Relaxed structures: W2Mo2S3Te5

The amount of Nb in W2Mo2S3Te5 was varied, by putting it in place of one W atom (next to 6 Te) in cells of 36 and 24 atoms. In each cell the atoms and the lattice relaxed.

W2Mo2S3Te5 (P3m1), relaxed in BEEF-vdW (VASP):
{"group": "P3m1", "cell": {"a": 3.423, "c": 28.23}, "sites": [["Mo", "1b", "1/3", "2/3", 0.3696], ["Mo", "1b", "1/3", "2/3", 0.8829], ["S", "1b", "1/3", "2/3", 0.564], ["S", "1c", "2/3", "1/3", 0.3178], ["S", "1c", "2/3", "1/3", 0.9347], ["Te", "1b", "1/3", "2/3", 0.0598], ["Te", "1b", "1/3", "2/3", 0.1931], ["Te", "1b", "1/3", "2/3", 0.6832], ["Te", "1c", "2/3", "1/3", 0.4367], ["Te", "1c", "2/3", "1/3", 0.8159], ["W", "1c", "2/3", "1/3", 0.1264], ["W", "1c", "2/3", "1/3", 0.616]]}

W2Mo2S3Te5 (P3m1), relaxed in SCAN+rVV10 (VASP):
{"group": "P3m1", "cell": {"a": 3.368, "c": 27.178}, "sites": [["Mo", "1b", "1/3", "2/3", 0.3689], ["Mo", "1b", "1/3", "2/3", 0.8852], ["S", "1b", "1/3", "2/3", 0.5601], ["S", "1c", "2/3", "1/3", 0.3151], ["S", "1c", "2/3", "1/3", 0.9391], ["Te", "1b", "1/3", "2/3", 0.0585], ["Te", "1b", "1/3", "2/3", 0.1953], ["Te", "1b", "1/3", "2/3", 0.683], ["Te", "1c", "2/3", "1/3", 0.4379], ["Te", "1c", "2/3", "1/3", 0.8163], ["W", "1c", "2/3", "1/3", 0.1268], ["W", "1c", "2/3", "1/3", 0.6139]]}

Nb substituting for W (next to 6 Te) in W2Mo2S3Te5 (P3m1), 25% Nb, spin-polarized, relaxed in r2SCAN+rVV10 (our DFT code):
24
Lattice="1.6992 -2.9431 0 -3.3984 0 0 0 0 -54.4119" pbc="T T T"
S 0 -1.962 -52.601
Mo -1.699 -0.981 -51.145
Te 0 -1.962 -49.277
Te -1.699 -0.981 -45.705
W 0 -1.962 -43.829
S -1.699 -0.981 -42.372
Te 0 -1.962 -39.078
Mo -1.699 -0.981 -37.206
S 0 -1.962 -35.754
Te -1.699 -0.981 -32.526
W 0 -1.962 -30.669
Te -1.699 -0.981 -28.813
S 0 -1.962 -25.57
Mo -1.699 -0.981 -24.113
Te 0 -1.962 -22.245
Te -1.699 -0.981 -18.669
W 0 -1.962 -16.793
S -1.699 -0.981 -15.336
Te 0 -1.962 -12.031
Mo -1.699 -0.981 -10.158
S 0 -1.962 -8.705
Te -1.699 -0.981 -5.429
Nb 0 -1.962 -3.449
Te -1.699 -0.981 -1.471

Nb substituting for W (next to 6 Te) in W2Mo2S3Te5 (P3m1), 25% Nb, spin-polarized, relaxed in rVV10 (our DFT code):
24
Lattice="1.7252 -2.9881 0 -3.4503 0 0 0 0 -54.5256" pbc="T T T"
S 0 -1.992 -52.746
Mo -1.725 -0.996 -51.275
Te 0 -1.992 -49.371
Te -1.725 -0.996 -45.827
W 0 -1.992 -43.915
S -1.725 -0.996 -42.44
Te 0 -1.992 -39.186
Mo -1.725 -0.996 -37.277
S 0 -1.992 -35.811
Te -1.725 -0.996 -32.621
W 0 -1.992 -30.73
Te -1.725 -0.996 -28.839
S 0 -1.992 -25.629
Mo -1.725 -0.996 -24.157
Te 0 -1.992 -22.254
Te -1.725 -0.996 -18.712
W 0 -1.992 -16.8
S -1.725 -0.996 -15.326
Te 0 -1.992 -12.083
Mo -1.725 -0.996 -10.176
S 0 -1.992 -8.709
Te -1.725 -0.996 -5.486
Nb 0 -1.992 -3.474
Te -1.725 -0.996 -1.464

Nb substituting for W (next to 6 Te) in W2Mo2S3Te5 (P3m1), 25% Nb, spin-polarized, relaxed in BEEF-vdW (VASP):
24
Lattice="1.7115 -2.9643 0 -3.4229 0 0 0 0 -56.886" pbc="T T T"
S 0 -1.976 -54.861
Mo -1.711 -0.988 -53.4
Te 0 -1.976 -51.51
Te -1.711 -0.988 -47.754
W 0 -1.976 -45.856
S -1.711 -0.988 -44.388
Te 0 -1.976 -40.792
Mo -1.711 -0.988 -38.9
S 0 -1.976 -37.438
Te -1.711 -0.988 -33.933
W 0 -1.976 -32.05
Te -1.711 -0.988 -30.17
S 0 -1.976 -26.647
Mo -1.711 -0.988 -25.184
Te 0 -1.976 -23.295
Te -1.711 -0.988 -19.543
W 0 -1.976 -17.645
S -1.711 -0.988 -16.177
Te 0 -1.976 -12.546
Mo -1.711 -0.988 -10.653
S 0 -1.976 -9.19
Te -1.711 -0.988 -5.57
Nb 0 -1.976 -3.567
Te -1.711 -0.988 -1.568
